Relaxed structures: Ta2Ir6B

In Ta2Ir6B, one Ta atom in 8 was replaced by Nb or Hf. All runs used one cell of 36 atoms, in which the atoms and the lattice relaxed.

Ta2Ir6B (Fm-3m), relaxed in r2SCAN (VASP):
{"group": "Fm-3m", "cell": {"a": 7.995}, "sites": [["B", "4a", 0, 0, 0], ["Ir", "24e", 0, 0, 0.2585], ["Ta", "8c", 0.25, 0.25, 0.25]]}

Ta2Ir6B (Fm-3m), relaxed in PBEsol (Quantum ESPRESSO):
{"group": "Fm-3m", "cell": {"a": 7.948}, "sites": [["B", "4a", 0, 0, 0], ["Ir", "24e", 0, 0, 0.2588], ["Ta", "8c", 0.25, 0.25, 0.25]]}

Nb substituting for Ta in Ta2Ir6B (Fm-3m), 1 in 8, relaxed in r2SCAN (VASP):
{"group": "P-43m", "cell": {"a": 7.995}, "sites": [["B", "4e", 0.2508, 0.2508, 0.7492], ["Ir", "12i", 0.008, 0.2497, 0.2497], ["Ir", "12i", 0.2496, 0.2496, 0.4908], ["Nb", "1b", 0.5, 0.5, 0.5], ["Ta", "1a", 0, 0, 0], ["Ta", "3c", 0, 0.5, 0.5], ["Ta", "3d", 0, 0, 0.5]]}

Nb substituting for Ta in Ta2Ir6B (Fm-3m), 1 in 8, relaxed in PBEsol (Quantum ESPRESSO):
{"group": "P-43m", "cell": {"a": 7.947}, "sites": [["B", "4e", 0.2508, 0.2508, 0.7492], ["Ir", "12i", 0.0084, 0.2498, 0.2498], ["Ir", "12i", 0.2496, 0.2496, 0.4906], ["Nb", "1b", 0.5, 0.5, 0.5], ["Ta", "1a", 0, 0, 0], ["Ta", "3c", 0, 0.5, 0.5], ["Ta", "3d", 0, 0, 0.5]]}

Hf substituting for Ta in Ta2Ir6B (Fm-3m), 1 in 8, relaxed in r2SCAN (VASP):
{"group": "P-43m", "cell": {"a": 8.002}, "sites": [["B", "4e", 0.2513, 0.2513, 0.7487], ["Hf", "1b", 0.5, 0.5, 0.5], ["Ir", "12i", 0.0075, 0.2495, 0.2495], ["Ir", "12i", 0.2471, 0.2471, 0.4911], ["Ta", "1a", 0, 0, 0], ["Ta", "3c", 0, 0.5, 0.5], ["Ta", "3d", 0, 0, 0.5]]}

Hf substituting for Ta in Ta2Ir6B (Fm-3m), 1 in 8, relaxed in PBEsol (Quantum ESPRESSO):
{"group": "P-43m", "cell": {"a": 7.956}, "sites": [["B", "4e", 0.2513, 0.2513, 0.7487], ["Hf", "1b", 0.5, 0.5, 0.5], ["Ir", "12i", 0.0078, 0.2495, 0.2495], ["Ir", "12i", 0.2471, 0.2471, 0.4908], ["Ta", "1a", 0, 0, 0], ["Ta", "3c", 0, 0.5, 0.5], ["Ta", "3d", 0, 0, 0.5]]}
